Relaxed structures: Nb4Se3S

Hydrostatic pressure was applied to Nb4Se3S. The atoms and the lattice relaxed at each pressure.

Nb4Se3S (P-6m2), relaxed in HSE12s+SOC:
{"group": "P-6m2", "cell": {"a": 6.767, "c": 3.415}, "sites": [["Nb", "1a", 0, 0, 0], ["Nb", "3j", 0.0353, 0.5176, 0], ["S", "1d", "1/3", "2/3", 0.5], ["Se", "3k", 0.3376, 0.1688, 0.5]]}

Nb4Se3S (P-6m2), relaxed in HSE06:
{"group": "P-6m2", "cell": {"a": 6.777, "c": 3.419}, "sites": [["Nb", "1a", 0, 0, 0], ["Nb", "3j", 0.0351, 0.5175, 0], ["S", "1d", "1/3", "2/3", 0.5], ["Se", "3k", 0.3376, 0.1688, 0.5]]}

Nb4Se3S (P-6m2), at 5 GPa, relaxed in r2SCAN:
{"group": "P-6m2", "cell": {"a": 6.747, "c": 3.431}, "sites": [["Nb", "1a", 0, 0, 0], ["Nb", "3j", 0.0339, 0.5169, 0], ["S", "1d", "1/3", "2/3", 0.5], ["Se", "3k", 0.338, 0.169, 0.5]]}

Nb4Se3S (P-6m2), at 5 GPa, relaxed in PBEsol:
{"group": "P-6m2", "cell": {"a": 6.675, "c": 3.401}, "sites": [["Nb", "1a", 0, 0, 0], ["Nb", "3j", 0.0311, 0.5155, 0], ["S", "1d", "1/3", "2/3", 0.5], ["Se", "3k", 0.3381, 0.1691, 0.5]]}

Nb4Se3S (P-6m2), at 5 GPa, relaxed in HSE12s+SOC:
{"group": "P-6m2", "cell": {"a": 6.695, "c": 3.393}, "sites": [["Nb", "1e", "2/3", "1/3", 0], ["Nb", "3j", 0.1499, 0.2997, 0], ["S", "1b", 0, 0, 0.5], ["Se", "3k", 0.0046, 0.5023, 0.5]]}

Nb4Se3S (P-6m2), at 10 GPa, relaxed in r2SCAN:
{"group": "P-6m2", "cell": {"a": 6.678, "c": 3.409}, "sites": [["Nb", "1a", 0, 0, 0], ["Nb", "3j", 0.0319, 0.5159, 0], ["S", "1d", "1/3", "2/3", 0.5], ["Se", "3k", 0.3383, 0.1691, 0.5]]}

Nb4Se3S (P-6m2), at 10 GPa, relaxed in PBEsol:
{"group": "P-6m2", "cell": {"a": 6.607, "c": 3.383}, "sites": [["Nb", "1a", 0, 0, 0], ["Nb", "3j", 0.0291, 0.5146, 0], ["S", "1d", "1/3", "2/3", 0.5], ["Se", "3k", 0.3382, 0.1691, 0.5]]}

Nb4Se3S (P-6m2), at 10 GPa, relaxed in HSE12s+SOC:
{"group": "P-6m2", "cell": {"a": 6.63, "c": 3.374}, "sites": [["Nb", "1a", 0, 0, 0], ["Nb", "3j", 0.0316, 0.5158, 0], ["S", "1d", "1/3", "2/3", 0.5], ["Se", "3k", 0.3381, 0.169, 0.5]]}

Nb4Se3S (P-6m2), at 15 GPa, relaxed in r2SCAN:
{"group": "P-6m2", "cell": {"a": 6.616, "c": 3.389}, "sites": [["Nb", "1a", 0, 0, 0], ["Nb", "3j", 0.0299, 0.515, 0], ["S", "1d", "1/3", "2/3", 0.5], ["Se", "3k", 0.3384, 0.1692, 0.5]]}

Nb4Se3S (P-6m2), at 15 GPa, relaxed in PBEsol:
{"group": "P-6m2", "cell": {"a": 6.546, "c": 3.367}, "sites": [["Nb", "1e", "2/3", "1/3", 0], ["Nb", "3j", 0.1529, 0.3058, 0], ["S", "1b", 0, 0, 0.5], ["Se", "3k", 0.0049, 0.5025, 0.5]]}

Nb4Se3S (P-6m2), at 15 GPa, relaxed in HSE12s+SOC:
{"group": "P-6m2", "cell": {"a": 6.571, "c": 3.358}, "sites": [["Nb", "1e", "2/3", "1/3", 0], ["Nb", "3j", 0.1517, 0.3034, 0], ["S", "1b", 0, 0, 0.5], ["Se", "3k", 0.0048, 0.5024, 0.5]]}

Nb4Se3S (P-6m2), at 15 GPa, relaxed in HSE06:
{"group": "P-6m2", "cell": {"a": 6.576, "c": 3.362}, "sites": [["Nb", "1e", "2/3", "1/3", 0], ["Nb", "3j", 0.1518, 0.3035, 0], ["S", "1b", 0, 0, 0.5], ["Se", "3k", 0.0048, 0.5024, 0.5]]}
